Relaxed structures from a DFT study of Fe on Cd's site in CdS (P63mc)

They can include metastable forms and reference structures, such as a clean host or a free molecule. Learned potentials proposed many of the starting structures, and made any amorphous part.

A periodic cell (Cd23FeS24, atomic moments summing to 3.7 μB), relaxed in r2SCAN+rVV10:
48
Lattice="8.2872 0 -6.7361 -4.1436 7.1769 -6.7361 4.1436 7.1769 6.7361" pbc="T T T"
S 4.123 4.774 -7.573
S 6.198 8.348 -7.591
S 2.05 8.381 -7.596
Cd 6.225 5.938 -6.765
Cd 4.18 2.379 -6.726
Fe 8.284 2.384 -6.734
Cd -2.102 6.006 -6.727
Cd 2.053 5.982 -6.742
Cd 8.276 9.547 -6.745
Cd 4.133 9.566 -6.739
S 8.303 2.397 -4.373
S 4.14 2.383 -4.177
S -2.049 5.98 -4.182
S 2.063 5.981 -4.198
S 6.224 5.98 -4.219
S 0.005 9.573 -4.22
S 4.153 9.577 -4.199
S 8.312 9.565 -4.2
S 6.226 13.167 -4.226
Cd 6.262 1.216 -3.408
Cd 4.149 4.792 -3.381
Cd 8.297 4.757 -3.407
Cd -2.087 8.395 -3.4
Cd 2.075 8.376 -3.374
Cd 6.233 8.372 -3.38
Cd 4.155 11.98 -3.378
Cd 8.292 11.964 -3.38
Cd 2.056 1.215 -3.315
Cd 0.012 4.765 -3.326
S 8.302 4.79 -0.857
S 1.921 1.263 -0.754
S -0.022 4.603 -0.779
S 4.137 4.787 -0.837
S 2.057 8.326 -0.834
S 6.24 8.376 -0.839
S 10.495 8.475 -0.784
S -0.008 11.946 -0.838
S 4.112 11.975 -0.837
Cd 4.095 2.381 -0.03
Cd 2.029 5.925 0.004
Cd 6.217 5.978 -0.008
Cd 10.371 6.026 -0.037
Cd 4.138 9.559 -0.035
S 2.078 5.999 2.548
S 6.224 6.009 2.54
S 4.156 9.577 2.502
Cd 4.157 4.787 3.355
Cd 2.107 8.393 3.402

A periodic cell (Cd23FeS24, charge +2), relaxed in r2SCAN+rVV10:
48
Lattice="8.2872 0 -6.7361 -4.1436 7.1769 -6.7361 4.1436 7.1769 6.7361" pbc="T T T"
S 4.111 4.785 -7.574
S 2.051 8.411 -7.609
S 6.205 8.356 -7.617
Cd 6.17 5.959 -6.756
Cd 4.169 2.439 -6.666
Fe 8.274 2.398 -6.723
Cd -2.121 5.981 -6.667
Cd 2.045 6.013 -6.721
Cd 8.292 9.538 -6.722
Cd 4.148 9.589 -6.722
Cd 6.257 13.16 -6.748
S 8.292 2.403 -4.578
S 2.045 5.985 -4.174
S 6.215 5.996 -4.237
S 0.015 9.588 -4.222
S 4.154 9.59 -4.19
S 8.321 9.56 -4.175
S 6.229 13.178 -4.227
S 4.131 2.405 -4.137
S -2.053 5.98 -4.137
Cd 6.219 1.197 -3.41
Cd 0.018 4.733 -3.357
Cd 4.145 4.828 -3.378
Cd 8.277 4.823 -3.415
Cd -2.044 8.395 -3.419
Cd 2.087 8.381 -3.364
Cd 6.232 8.389 -3.368
Cd 0.04 11.966 -3.364
Cd 4.151 11.987 -3.361
Cd 8.274 11.959 -3.376
Cd 2.022 1.237 -3.337
S 8.31 4.813 -0.877
S 4.152 4.812 -0.841
S 2.06 8.311 -0.826
S 6.285 8.383 -0.829
S 0.01 11.948 -0.828
S 4.1 12.016 -0.822
S 1.74 1.393 -0.676
S 0.008 4.413 -0.7
S 10.664 8.571 -0.699
Cd 4.153 9.571 -0.081
Cd 4.134 2.449 -0.004
Cd 6.233 5.998 0.027
Cd 2.096 5.94 0.062
S 4.152 9.577 2.478
S 2.093 6 2.59
S 6.229 6.03 2.571
Cd 2.126 8.416 3.374

A periodic cell (Cd23FeS24, charge +2, atomic moments summing to 2.1 μB), relaxed in r2SCAN+rVV10:
48
Lattice="8.2872 0 -6.7361 -4.1436 7.1769 -6.7361 4.1436 7.1769 6.7361" pbc="T T T"
S 4.124 4.769 -7.568
S 2.059 8.382 -7.604
S 6.186 8.364 -7.616
Cd 6.201 5.967 -6.76
Cd 4.204 2.393 -6.693
Cd 2.06 5.98 -6.727
Cd 8.276 9.53 -6.725
Cd 4.13 9.583 -6.72
S 8.27 2.406 -4.454
S 4.141 2.391 -4.155
S -2.059 5.978 -4.168
S 2.041 5.978 -4.184
S 6.205 5.999 -4.226
S -0.012 9.563 -4.25
S 4.146 9.583 -4.189
S 8.317 9.554 -4.18
S 6.23 13.171 -4.245
Cd 6.249 1.2 -3.403
Cd 4.137 4.812 -3.382
Cd 8.27 4.785 -3.422
Cd -2.092 8.398 -3.418
Cd 2.061 8.381 -3.378
Cd 6.223 8.387 -3.357
Cd 0.015 11.938 -3.381
Cd 4.152 11.988 -3.381
Cd 8.279 11.958 -3.374
Cd 0.004 4.757 -3.315
S 8.303 4.797 -0.878
S 1.874 1.261 -0.756
S 4.13 4.777 -0.839
S 2.058 8.325 -0.839
S 6.279 8.373 -0.822
S 10.574 8.504 -0.751
S 0.008 11.925 -0.838
S 4.122 11.981 -0.84
S -0.019 4.574 -0.737
Cd 4.096 2.373 -0.057
Cd 4.154 9.561 -0.062
Fe 0.022 2.396 -0.011
Cd 2.063 5.945 0.032
Cd 6.212 5.969 -0.007
Cd 10.39 5.988 -0.048
Cd 2.048 13.151 0.023
S 6.214 5.995 2.535
S 4.159 9.585 2.496
S 2.08 5.995 2.568
Cd 2.125 8.399 3.398
Cd 6.191 8.376 3.38

A periodic cell (Cd23FeS24, charge +2, atomic moments summing to 3.7 μB), relaxed in r2SCAN+rVV10:
48
Lattice="8.2872 0 -6.7361 -4.1436 7.1769 -6.7361 4.1436 7.1769 6.7361" pbc="T T T"
S 4.122 4.776 -7.581
S 2.052 8.385 -7.6
S 6.204 8.351 -7.602
Cd 6.2 5.953 -6.76
Cd 4.165 2.407 -6.705
Fe 8.28 2.387 -6.731
Cd -2.102 5.984 -6.706
Cd 2.056 5.988 -6.73
Cd 8.284 9.546 -6.733
Cd 4.138 9.569 -6.73
S 8.293 2.392 -4.433
S 4.138 2.388 -4.171
S -2.055 5.979 -4.172
S 2.052 5.978 -4.189
S 6.219 5.98 -4.23
S 0.003 9.57 -4.229
S 4.149 9.577 -4.199
S 8.31 9.557 -4.19
S 6.226 13.169 -4.235
Cd 2.044 1.209 -3.353
Cd 6.228 1.194 -3.395
Cd 4.142 4.801 -3.382
Cd 8.279 4.78 -3.402
Cd -2.066 8.385 -3.397
Cd 2.073 8.375 -3.371
Cd 6.223 8.372 -3.374
Cd 0.019 11.954 -3.382
Cd 4.153 11.975 -3.376
Cd 8.28 11.955 -3.382
Cd 0.007 4.752 -3.346
S 8.301 4.789 -0.868
S 1.867 1.295 -0.755
S -0.003 4.56 -0.752
S 4.14 4.787 -0.845
S 2.055 8.326 -0.835
S 6.258 8.376 -0.838
S 10.549 8.49 -0.757
S 0.006 11.944 -0.845
S 4.112 11.993 -0.839
Cd 4.145 9.567 -0.059
Cd 4.117 2.4 -0.024
Cd 2.072 5.946 0.031
Cd 6.221 5.98 -0.001
Cd 10.383 5.982 -0.029
S 6.224 6.004 2.542
S 4.152 9.576 2.487
S 2.076 5.992 2.566
Cd 2.109 8.394 3.375

A periodic cell (Cd23FeS24, charge +4, atomic moments summing to 2.3 μB), relaxed in r2SCAN+rVV10:
48
Lattice="8.2872 0 -6.7361 -4.1436 7.1769 -6.7361 4.1436 7.1769 6.7361" pbc="T T T"
S 4.132 4.774 -7.585
S 6.217 8.342 -7.601
S 2.062 8.384 -7.599
Cd 6.219 5.94 -6.783
Cd 4.163 2.406 -6.695
Fe 8.285 2.39 -6.729
Cd -2.104 6.001 -6.695
Cd 2.074 5.987 -6.729
Cd 4.155 9.558 -6.73
Cd 8.288 9.559 -6.73
S 8.285 2.396 -4.444
S 4.133 2.392 -4.167
S -2.069 5.987 -4.167
S 2.053 5.979 -4.189
S 6.223 5.97 -4.249
S 8.303 9.548 -4.191
S 0.002 9.583 -4.231
S 4.15 9.567 -4.196
S 6.217 13.161 -4.229
Cd 2.028 1.219 -3.352
Cd 6.22 1.186 -3.396
Cd -0.006 4.746 -3.367
Cd 4.147 4.807 -3.387
Cd 8.275 4.782 -3.396
Cd 6.217 8.348 -3.375
Cd -2.068 8.396 -3.395
Cd 2.064 8.381 -3.377
Cd 8.275 11.946 -3.385
Cd 0.02 11.964 -3.371
Cd 4.144 11.961 -3.366
S 8.302 4.78 -0.863
S 0.011 4.532 -0.756
S 4.152 4.795 -0.848
S 2.053 8.325 -0.839
S 6.254 8.376 -0.837
S 10.558 8.496 -0.756
S 0.008 11.959 -0.836
S 4.108 12.009 -0.83
S 1.856 1.31 -0.748
Cd 4.138 9.575 -0.075
Cd 4.132 2.407 -0.027
Cd 2.08 5.945 0.032
Cd 6.23 5.983 0.01
Cd 10.376 5.987 -0.02
S 6.226 6.008 2.549
S 4.137 9.57 2.475
S 2.076 5.986 2.565
Cd 2.102 8.387 3.376

A periodic cell (Cd23FeS24, charge +4, atomic moments summing to 3.7 μB), relaxed in r2SCAN+rVV10:
48
Lattice="8.2872 0 -6.7361 -4.1436 7.1769 -6.7361 4.1436 7.1769 6.7361" pbc="T T T"
S 4.128 4.781 -7.586
S 6.211 8.345 -7.604
S 2.057 8.382 -7.602
Cd 6.207 5.948 -6.756
Cd 4.177 2.411 -6.701
Fe 8.283 2.39 -6.72
Cd -2.099 5.989 -6.707
Cd 2.064 5.99 -6.73
Cd 8.288 9.542 -6.732
Cd 4.143 9.567 -6.738
S 8.288 2.398 -4.445
S 4.137 2.392 -4.173
S -2.07 5.975 -4.174
S 2.043 5.983 -4.189
S 6.207 5.983 -4.23
S -0.007 9.568 -4.233
S 4.145 9.572 -4.204
S 8.307 9.552 -4.189
S 6.218 13.166 -4.236
Cd 2.042 1.211 -3.356
Cd 6.22 1.192 -3.398
Cd 4.124 4.802 -3.374
Cd 8.271 4.793 -3.404
Cd -2.07 8.38 -3.398
Cd 2.061 8.38 -3.37
Cd 6.212 8.369 -3.369
Cd 8.266 11.948 -3.383
Cd 0.007 11.95 -3.383
Cd 4.145 11.968 -3.377
Cd -0.006 4.755 -3.347
S 8.315 4.784 -0.872
S 4.151 4.789 -0.84
S 2.062 8.328 -0.832
S 6.269 8.378 -0.833
S 10.575 8.498 -0.754
S 0.013 11.938 -0.846
S 4.115 11.997 -0.838
S 1.857 1.3 -0.75
S 0.003 4.546 -0.744
Cd 4.156 9.567 -0.059
Cd 4.121 2.397 -0.031
Cd 2.082 5.944 0.03
Cd 6.238 5.978 0.001
Cd 10.391 5.983 -0.028
S 6.218 6.003 2.545
S 4.152 9.582 2.487
S 2.073 5.998 2.568
Cd 2.111 8.397 3.371

A periodic cell (Cd23FeS24, charge -2), relaxed in r2SCAN+rVV10:
48
Lattice="8.2872 0 -6.7361 -4.1436 7.1769 -6.7361 4.1436 7.1769 6.7361" pbc="T T T"
Cd 6.101 8.469 -10.202
Cd 4.168 4.808 -10.11
S 2.044 8.351 -7.653
S 4.145 4.76 -7.559
S 6.183 8.324 -7.634
Fe 8.126 2.331 -6.913
Cd 6.313 5.9 -6.787
Cd 2.055 5.967 -6.756
Cd 8.24 9.55 -6.757
Cd -2.093 6.125 -6.746
Cd 4.109 9.526 -6.745
S 8.285 2.402 -4.696
S 4.123 2.375 -4.157
S -2.018 5.996 -4.172
S 2.049 5.962 -4.193
S 6.242 5.965 -4.225
S -0.006 9.582 -4.227
S 4.151 9.563 -4.195
S 8.323 9.57 -4.193
S 6.226 13.165 -4.22
Cd 6.336 1.269 -3.479
Cd 8.303 4.635 -3.453
Cd 4.16 4.793 -3.366
Cd 2.052 8.373 -3.38
Cd 6.244 8.355 -3.377
Cd 4.151 11.977 -3.371
Cd 10.396 8.385 -3.286
Cd 2.045 1.23 -3.211
Cd 0.008 4.753 -3.231
S 8.256 4.736 -0.891
S 4.12 4.779 -0.821
S 2.033 8.343 -0.841
S 6.205 8.352 -0.84
S 0.014 11.961 -0.822
S 4.09 11.972 -0.829
S 1.782 1.408 -0.673
S 0.065 4.478 -0.678
S 10.427 8.411 -0.736
Cd 4.059 2.335 -0.06
Cd 2.005 5.935 0.016
Cd 6.208 5.951 0.003
Cd 10.324 5.968 -0.045
Cd 8.289 9.534 0.031
Cd 4.113 9.553 -0.03
S 4.154 9.577 2.51
S 2.065 6.003 2.574
S 6.224 6.035 2.561
Cd 4.151 4.794 3.363

A periodic cell (Cd23FeS24, charge -2, atomic moments summing to 3.4 μB), relaxed in r2SCAN+rVV10:
48
Lattice="8.2872 0 -6.7361 -4.1436 7.1769 -6.7361 4.1436 7.1769 6.7361" pbc="T T T"
Cd 4.162 4.802 -10.116
Cd 6.165 8.414 -10.147
S 4.123 4.767 -7.573
S 6.199 8.336 -7.591
S 2.039 8.374 -7.589
Cd 6.251 5.917 -6.78
Fe 8.274 2.38 -6.742
Cd -2.104 6.047 -6.741
Cd 2.05 5.975 -6.745
Cd 4.128 9.55 -6.738
Cd 8.268 9.551 -6.748
S 8.297 2.414 -4.391
S 4.148 2.389 -4.192
S -2.035 5.986 -4.192
S 2.069 5.977 -4.2
S 6.232 5.987 -4.226
S 0.002 9.578 -4.213
S 4.156 9.578 -4.196
S 8.319 9.572 -4.202
S 6.231 13.174 -4.221
Cd 6.286 1.242 -3.407
Cd 8.298 4.739 -3.407
Cd 4.159 4.792 -3.375
Cd 2.07 8.376 -3.376
Cd 6.241 8.375 -3.377
Cd 4.162 11.985 -3.375
Cd 2.071 1.223 -3.297
Cd 0.015 4.768 -3.289
S 8.294 4.773 -0.858
S 1.89 1.278 -0.775
S -0.007 4.586 -0.762
S 4.132 4.778 -0.83
S 2.049 8.326 -0.835
S 6.235 8.374 -0.839
S 10.514 8.451 -0.78
S -0.008 11.951 -0.831
S 4.099 11.97 -0.835
Cd 4.059 2.354 -0.035
Cd 2.007 5.916 0.001
Cd 6.212 5.971 -0.009
Cd 10.352 6.041 -0.041
Cd 8.356 9.528 -0.008
Cd 4.13 9.552 -0.031
S 6.228 6.011 2.537
S 4.162 9.579 2.501
S 2.078 6.01 2.553
Cd 4.158 4.794 3.361
Cd 2.113 8.402 3.429

A periodic cell (Cd23FeS24, charge -1, atomic moments summing to 2.9 μB), relaxed in r2SCAN+rVV10:
48
Lattice="8.2872 0 -6.7361 -4.1436 7.1769 -6.7361 4.1436 7.1769 6.7361" pbc="T T T"
Cd 4.154 4.796 -10.119
Cd 6.165 8.406 -10.144
S 4.128 4.772 -7.574
S 6.204 8.34 -7.586
S 2.045 8.377 -7.586
Cd 6.257 5.917 -6.782
Cd 8.275 9.555 -6.752
Fe 8.275 2.382 -6.739
Cd 2.056 5.977 -6.745
Cd -2.098 6.053 -6.741
Cd 4.132 9.554 -6.74
S 8.295 2.407 -4.382
S 4.142 2.385 -4.192
S -2.043 5.982 -4.192
S 2.067 5.974 -4.199
S 6.228 5.982 -4.226
S -0.001 9.574 -4.21
S 4.151 9.575 -4.197
S 8.314 9.568 -4.204
S 6.224 13.171 -4.22
Cd 6.28 1.238 -3.406
Cd 8.295 4.736 -3.408
Cd 4.156 4.786 -3.376
Cd 2.068 8.371 -3.377
Cd 6.236 8.37 -3.382
Cd 4.155 11.983 -3.377
Cd 2.066 1.22 -3.294
Cd 0.009 4.765 -3.292
S 8.296 4.778 -0.856
S 1.895 1.286 -0.77
S 0.001 4.59 -0.764
S 4.139 4.782 -0.829
S 2.057 8.332 -0.835
S 6.236 8.377 -0.842
S 10.513 8.455 -0.78
S -0.003 11.956 -0.83
S 4.104 11.974 -0.836
Cd 4.066 2.358 -0.033
Cd 2.014 5.919 -0.002
Cd 6.216 5.977 -0.01
Cd 10.358 6.043 -0.042
Cd 8.355 9.532 -0.009
Cd 4.135 9.558 -0.03
S 6.222 6.009 2.537
S 4.157 9.576 2.502
S 2.074 6.007 2.553
Cd 4.153 4.791 3.36
Cd 2.109 8.398 3.428

A periodic cell (Cd23FeS24, charge +1, atomic moments summing to 4.4 μB), relaxed in r2SCAN+rVV10:
48
Lattice="8.2872 0 -6.7361 -4.1436 7.1769 -6.7361 4.1436 7.1769 6.7361" pbc="T T T"
S 4.12 4.772 -7.581
S 2.046 8.385 -7.6
S 6.2 8.351 -7.599
Cd 6.19 5.95 -6.757
Cd 4.166 2.399 -6.716
Fe 8.281 2.39 -6.729
Cd 2.047 5.987 -6.733
Cd 8.282 9.541 -6.74
Cd 4.133 9.572 -6.731
S 8.298 2.396 -4.434
S 4.141 2.391 -4.178
S -2.055 5.979 -4.176
S 2.053 5.982 -4.189
S 6.215 5.98 -4.227
S 0.004 9.57 -4.221
S 4.154 9.58 -4.198
S 8.314 9.562 -4.193
S 6.23 13.175 -4.235
Cd 6.231 1.203 -3.4
Cd 4.139 4.799 -3.382
Cd 8.279 4.786 -3.404
Cd -2.062 8.384 -3.4
Cd 2.083 8.376 -3.367
Cd 6.231 8.377 -3.38
Cd 0.027 11.956 -3.382
Cd 4.161 11.984 -3.383
Cd 8.283 11.961 -3.386
Cd 2.055 1.208 -3.348
Cd 0.009 4.756 -3.344
S 8.301 4.789 -0.866
S 1.865 1.297 -0.751
S -0.006 4.555 -0.751
S 4.133 4.784 -0.841
S 2.059 8.322 -0.829
S 6.252 8.372 -0.839
S 10.549 8.492 -0.756
S -0.002 11.945 -0.841
S 4.114 11.983 -0.84
Cd 4.107 2.397 -0.017
Cd 2.062 5.937 0.031
Cd 6.214 5.976 -0.008
Cd 10.381 5.994 -0.034
Cd 4.147 9.559 -0.045
Cd 2.041 13.152 0.024
S 6.226 6.005 2.539
S 4.158 9.574 2.506
S 2.079 5.987 2.567
Cd 2.11 8.395 3.37

A periodic cell (Cd23FeS24, charge +3, atomic moments summing to 1 μB), relaxed in r2SCAN+rVV10:
48
Lattice="8.2872 0 -6.7361 -4.1436 7.1769 -6.7361 4.1436 7.1769 6.7361" pbc="T T T"
S 4.125 4.775 -7.578
S 2.058 8.401 -7.607
S 6.202 8.364 -7.604
Cd 6.16 5.976 -6.756
Cd 4.127 2.442 -6.658
Fe 8.273 2.399 -6.714
Cd -2.114 5.954 -6.662
Cd 2.061 6.005 -6.715
Cd 4.142 9.585 -6.707
Cd 8.285 9.552 -6.71
Cd 6.238 13.122 -6.739
S 8.29 2.389 -4.577
S 2.055 5.994 -4.173
S 6.229 5.988 -4.245
S 0.006 9.587 -4.237
S 4.152 9.592 -4.187
S 8.316 9.558 -4.166
S 6.225 13.18 -4.232
S 4.143 2.409 -4.133
S -2.06 5.99 -4.135
Cd 2.032 1.238 -3.387
Cd 6.205 1.179 -3.392
Cd 0.026 4.75 -3.4
Cd 4.155 4.836 -3.384
Cd 8.284 4.847 -3.394
Cd -2.013 8.387 -3.384
Cd 2.085 8.39 -3.366
Cd 6.223 8.386 -3.371
Cd 0.043 11.96 -3.364
Cd 4.155 11.982 -3.353
Cd 8.268 11.958 -3.379
S 8.296 4.804 -0.874
S 4.149 4.811 -0.849
S 2.043 8.324 -0.829
S 6.278 8.372 -0.83
S 0.003 11.96 -0.831
S 4.11 12.022 -0.816
S 1.735 1.399 -0.674
S 0.009 4.403 -0.712
S 10.664 8.582 -0.7
Cd 4.149 9.572 -0.092
Cd 4.167 2.456 -0.009
Cd 6.226 5.993 0.035
Cd 2.126 5.974 0.063
S 4.144 9.58 2.479
S 2.095 5.991 2.584
S 6.233 6.027 2.581
Cd 2.114 8.406 3.354

A periodic cell (Cd23FeS24, charge +3, atomic moments summing to 3 μB), relaxed in r2SCAN+rVV10:
48
Lattice="8.2872 0 -6.7361 -4.1436 7.1769 -6.7361 4.1436 7.1769 6.7361" pbc="T T T"
S 4.132 4.79 -7.57
S 2.056 8.398 -7.593
S 6.208 8.366 -7.596
Cd 6.207 5.971 -6.754
Cd 4.174 2.422 -6.697
Fe 8.282 2.402 -6.715
Cd -2.096 5.999 -6.699
Cd 2.066 6.002 -6.723
Cd 4.142 9.581 -6.725
Cd 8.287 9.557 -6.723
S 8.291 2.408 -4.438
S 4.14 2.403 -4.163
S -2.058 5.99 -4.163
S 2.052 5.99 -4.178
S 6.216 5.996 -4.223
S 0.002 9.582 -4.223
S 4.149 9.587 -4.191
S 8.31 9.567 -4.178
S 6.227 13.178 -4.223
Cd 6.223 1.203 -3.389
Cd 4.144 4.816 -3.373
Cd 8.277 4.803 -3.398
Cd -2.061 8.395 -3.392
Cd 2.073 8.388 -3.363
Cd 6.223 8.386 -3.363
Cd 0.021 11.963 -3.369
Cd 4.155 11.983 -3.366
Cd 8.282 11.966 -3.373
Cd 2.048 1.222 -3.346
Cd 0.007 4.765 -3.343
S 8.308 4.801 -0.863
S 4.145 4.801 -0.834
S 2.061 8.336 -0.823
S 6.267 8.386 -0.823
S 0.012 11.956 -0.831
S 4.12 12.006 -0.826
S 1.862 1.313 -0.742
S 0.003 4.56 -0.739
S 10.567 8.503 -0.741
Cd 4.119 2.412 -0.02
Cd 2.077 5.956 0.041
Cd 6.229 5.989 0.01
Cd 10.387 5.989 -0.018
Cd 4.151 9.578 -0.049
S 4.152 9.586 2.5
S 2.081 6.003 2.578
S 6.226 6.014 2.555
Cd 2.11 8.405 3.382

A periodic cell (Cd47FeS48, atomic moments summing to 3.7 μB), relaxed in r2SCAN+rVV10:
96
Lattice="0 0 13.4722 12.4308 7.1769 0 0 14.3539 0" pbc="T T T"
Cd 8.331 9.56 -0.001
Fe 12.428 9.559 -0.001
Cd 2.034 13.192 0
S 0.009 2.389 2.358
S 2.073 5.977 2.531
S 6.217 5.979 2.535
S 10.363 5.985 2.519
S -0.001 9.568 2.536
S 4.145 9.568 2.535
S 8.295 9.566 2.537
S 10.362 13.149 2.529
S 2.068 13.157 2.537
S 6.215 13.155 2.537
S 4.143 16.744 2.527
S 8.289 16.745 2.529
Cd 2.048 1.213 3.327
Cd 0.003 4.746 3.32
Cd 10.402 8.388 3.319
Cd 4.147 4.779 3.366
Cd 2.071 8.37 3.368
Cd 6.221 8.373 3.369
Cd 4.141 11.961 3.371
Cd 8.29 11.961 3.368
Cd 10.358 15.539 3.362
Cd 6.212 15.551 3.363
Cd 8.297 19.141 3.36
Cd 12.424 19.139 3.367
S 2.064 1.202 5.866
S -0.001 4.773 5.862
S 4.142 4.779 5.908
S 2.072 8.366 5.909
S 6.219 8.376 5.911
S 10.372 8.378 5.862
S 4.135 11.963 5.913
S 8.29 11.961 5.91
S 10.358 15.54 5.904
S 6.208 15.553 5.906
S 8.295 19.141 5.902
S 12.429 19.14 5.91
Cd 0.002 2.393 6.719
Cd 4.129 2.385 6.744
Cd 2.06 5.968 6.735
Cd 6.218 5.979 6.733
Cd 10.362 5.997 6.738
Cd 4.143 9.568 6.743
Cd 8.304 9.563 6.733
Cd 10.372 13.146 6.74
Cd 2.066 13.174 6.74
Cd 6.214 13.157 6.735
Cd 8.287 16.745 6.731
Cd 12.428 16.743 6.734
S 0.004 2.392 9.25
S 2.055 5.971 9.279
S 6.214 5.98 9.273
S 10.359 6.002 9.282
S 0.001 9.569 9.274
S 4.142 9.569 9.285
S 8.305 9.554 9.276
S 10.377 13.144 9.284
S 2.072 13.182 9.286
S 6.216 13.153 9.275
S 4.122 16.731 9.292
S 8.288 16.745 9.272
Cd 0.005 4.757 10.149
Cd 4.139 4.782 10.097
Cd 8.292 4.787 10.1
Cd 2.069 8.365 10.11
Cd 6.223 8.375 10.107
Cd 10.387 8.39 10.145
Cd 0.001 11.966 10.095
Cd 4.137 11.965 10.11
Cd 8.291 11.953 10.097
Cd 6.212 15.548 10.102
Cd 10.36 15.542 10.101
Cd 2.042 1.21 10.162
S 4.13 4.778 12.633
S 8.305 4.806 12.643
S 6.236 8.379 12.648
S 8.268 11.956 12.634
S 10.353 15.51 12.642
S 6.182 15.554 12.643
S 12.42 19.128 12.633
S 1.921 1.267 12.712
S 2.054 8.326 12.65
S 10.497 8.469 12.687
S 12.408 11.779 12.689
S 4.104 11.97 12.65
Cd 10.378 6.034 13.449
Cd 4.085 2.381 13.456
Cd 2.023 5.916 13.467
Cd 6.206 5.976 13.466
Cd 4.131 9.557 13.464
Cd 10.372 13.104 13.457
Cd 6.197 13.152 13.469
Cd 8.281 16.744 13.458
Cd 12.42 16.732 13.468

A periodic cell (Cd47FeS48, charge +1, atomic moments summing to 4.5 μB), relaxed in r2SCAN+rVV10:
96
Lattice="0 0 13.4722 12.4308 7.1769 0 0 14.3539 0" pbc="T T T"
Cd 4.106 2.403 0
Cd 2.066 5.935 0.019
Cd 6.215 5.977 0.001
Cd 8.318 9.58 0.015
Fe 12.429 9.563 0.009
Cd 10.343 13.115 0
Cd 2.032 13.161 0.018
Cd 6.202 13.153 0.002
Cd 12.425 16.73 0.002
S 0.005 2.393 2.305
S 4.136 2.396 2.528
S 2.072 5.967 2.54
S 6.223 5.983 2.537
S 10.373 5.991 2.522
S 0.001 9.565 2.538
S 4.146 9.568 2.534
S 8.304 9.573 2.537
S 10.361 13.143 2.527
S 2.064 13.166 2.538
S 6.211 13.159 2.538
S 8.291 16.748 2.526
Cd 2.076 1.203 3.337
Cd 10.372 8.373 3.336
Cd 12.427 11.959 3.336
Cd 4.159 4.786 3.383
Cd 2.073 8.374 3.381
Cd 6.219 8.373 3.379
Cd 4.144 11.959 3.381
Cd 8.279 11.968 3.383
Cd 10.359 15.545 3.372
Cd 6.219 15.553 3.373
Cd 8.298 19.141 3.37
Cd 12.426 19.13 3.38
S 2.058 1.207 5.862
S 0 4.764 5.861
S 4.141 4.779 5.92
S 2.074 8.363 5.919
S 6.225 8.377 5.918
S 10.383 8.383 5.861
S -0.001 11.966 5.918
S 4.136 11.963 5.919
S 8.295 11.96 5.92
S 10.36 15.537 5.911
S 6.208 15.554 5.911
S 8.3 19.144 5.909
Cd 0.005 2.393 6.722
Cd 4.133 2.386 6.748
Cd 2.062 5.969 6.742
Cd 6.221 5.98 6.737
Cd 10.364 5.996 6.745
Cd -0.001 9.566 6.737
Cd 4.145 9.567 6.748
Cd 8.305 9.563 6.74
Cd 10.373 13.147 6.748
Cd 2.069 13.172 6.741
Cd 6.215 13.158 6.737
Cd 8.289 16.746 6.733
S 0.01 2.393 9.259
S 2.052 5.965 9.295
S 6.221 5.981 9.276
S 10.364 6.007 9.3
S 0.005 9.562 9.277
S 4.146 9.565 9.29
S 8.315 9.552 9.294
S 10.386 13.138 9.302
S 2.076 13.182 9.295
S 6.214 13.156 9.277
S 4.124 16.731 9.302
S 8.292 16.744 9.275
Cd 2.053 1.204 10.127
Cd 0.008 4.755 10.13
Cd 4.149 4.786 10.088
Cd 2.074 8.366 10.107
Cd 6.223 8.372 10.104
Cd 10.391 8.391 10.113
Cd 0.005 11.955 10.082
Cd 4.143 11.96 10.104
Cd 8.285 11.958 10.082
Cd 6.219 15.548 10.098
Cd 10.362 15.545 10.095
Cd 8.291 19.137 10.095
S 4.133 4.777 12.626
S 8.315 4.813 12.64
S 6.258 8.379 12.649
S 4.102 11.985 12.649
S 8.28 11.951 12.622
S 10.364 15.5 12.64
S 6.169 15.553 12.643
S 12.428 19.132 12.622
S 1.875 1.295 12.721
S 2.056 8.322 12.651
S 10.551 8.484 12.713
S 12.425 11.734 12.724
Cd 4.14 9.56 13.465
Cd 8.282 16.743 13.457
Cd 10.389 20.351 13.465

A periodic cell (Cd23FeS24, charge +1, net moment 5 μB), relaxed in HSE06:
48
Lattice="8.2872 0 -6.7361 -4.1436 7.1769 -6.7361 4.1436 7.1769 6.7361" pbc="T T T"
S 4.12 4.779 -7.581
S 2.051 8.385 -7.599
S 6.201 8.35 -7.601
Cd 6.183 5.957 -6.752
Cd 4.152 2.409 -6.711
Fe 8.282 2.389 -6.732
Cd 2.05 5.986 -6.734
Cd 8.28 9.545 -6.738
Cd 4.136 9.569 -6.729
S 8.294 2.396 -4.413
S 4.138 2.394 -4.175
S -2.058 5.976 -4.171
S 2.056 5.982 -4.191
S 6.215 5.983 -4.223
S 0.01 9.573 -4.221
S 4.15 9.577 -4.199
S 8.308 9.558 -4.193
S 6.227 13.167 -4.229
Cd 2.051 1.207 -3.366
Cd 6.218 1.192 -3.398
Cd 0.012 4.756 -3.364
Cd 4.14 4.803 -3.381
Cd 8.28 4.799 -3.401
Cd -2.05 8.379 -3.399
Cd 2.082 8.376 -3.368
Cd 6.226 8.377 -3.378
Cd 0.026 11.958 -3.381
Cd 4.157 11.975 -3.379
Cd 8.281 11.955 -3.384
S 8.298 4.788 -0.867
S 1.886 1.283 -0.759
S -0.005 4.579 -0.759
S 4.141 4.787 -0.842
S 2.055 8.327 -0.829
S 6.253 8.372 -0.838
S 10.528 8.477 -0.763
S 0.002 11.944 -0.842
S 4.114 11.985 -0.838
Cd 4.145 9.562 -0.052
Cd 4.124 2.406 -0.014
Cd 2.079 5.949 0.032
Cd 6.218 5.979 -0.002
Cd 10.379 5.974 -0.025
Cd 2.042 13.142 0.03
S 6.227 6.001 2.543
S 4.155 9.573 2.495
S 2.08 5.992 2.567
Cd 2.107 8.397 3.358
